Relaxed structures: Ga2TeS

Biaxial strain was applied to Ga2TeS in the (001) plane. Positive strain is tensile. Indices refer to the conventional cell of the ordered crystal (Ima2). The atoms and the rest of the lattice relaxed, so that the only stress is the imposed one.

Ga2TeS (Ima2), unstable to distortion according to a learned potential, relaxed in PBE (GPAW) (doubtful):
{"group": "Ima2", "cell": {"a": 6.343, "b": 7.594, "c": 8.784}, "sites": [["Ga", "4a", 0, 0, 0.3063], ["Ga", "4a", 0, 0, 0.7405], ["S", "4b", 0.25, 0.1578, 0.8802], ["Te", "4b", 0.25, 0.707, 0.073]]}

Ga2TeS (Ima2), -1.5% biaxial strain in the (001) plane, relaxed in PBE (GPAW):
{"group": "Ima2", "cell": {"a": 6.248, "b": 7.482, "c": 9.029}, "sites": [["Ga", "4a", 0, 0, 0.3119], ["Ga", "4a", 0, 0, 0.7369], ["S", "4b", 0.25, 0.1582, 0.8767], ["Te", "4b", 0.25, 0.7128, 0.0745]]}

Ga2TeS (Ima2), -0.75% biaxial strain in the (001) plane, relaxed in PBE (GPAW):
{"group": "Ima2", "cell": {"a": 6.296, "b": 7.539, "c": 8.896}, "sites": [["Ga", "4a", 0, 0, 0.309], ["Ga", "4a", 0, 0, 0.7388], ["S", "4b", 0.25, 0.1581, 0.8786], ["Te", "4b", 0.25, 0.7098, 0.0736]]}

Ga2TeS (Ima2), +0.75% biaxial strain in the (001) plane, relaxed in PBE (GPAW):
{"group": "Ima2", "cell": {"a": 6.391, "b": 7.653, "c": 8.662}, "sites": [["Ga", "4a", 0, 0, 0.303], ["Ga", "4a", 0, 0, 0.7425], ["S", "4b", 0.25, 0.1574, 0.8822], ["Te", "4b", 0.25, 0.704, 0.0723]]}

Ga2TeS (Ima2), +1.5% biaxial strain in the (001) plane, relaxed in PBE (GPAW) (doubtful):
{"group": "Ima2", "cell": {"a": 6.438, "b": 7.71, "c": 8.536}, "sites": [["Ga", "4a", 0, 0, 0.2989], ["Ga", "4a", 0, 0, 0.7448], ["S", "4b", 0.25, 0.1568, 0.8847], ["Te", "4b", 0.25, 0.7011, 0.0716]]}

Ga2TeS (Ima2), +1.5% biaxial strain in the (001) plane, other dimensions held, relaxed in PBE (GPAW):
{"group": "Ima2", "cell": {"a": 6.438, "b": 7.71, "c": 8.782}, "sites": [["Ga", "4a", 0, 0, 0.3082], ["Ga", "4a", 0, 0, 0.7406], ["S", "4b", 0.25, 0.1557, 0.8776], ["Te", "4b", 0.25, 0.7032, 0.0736]]}
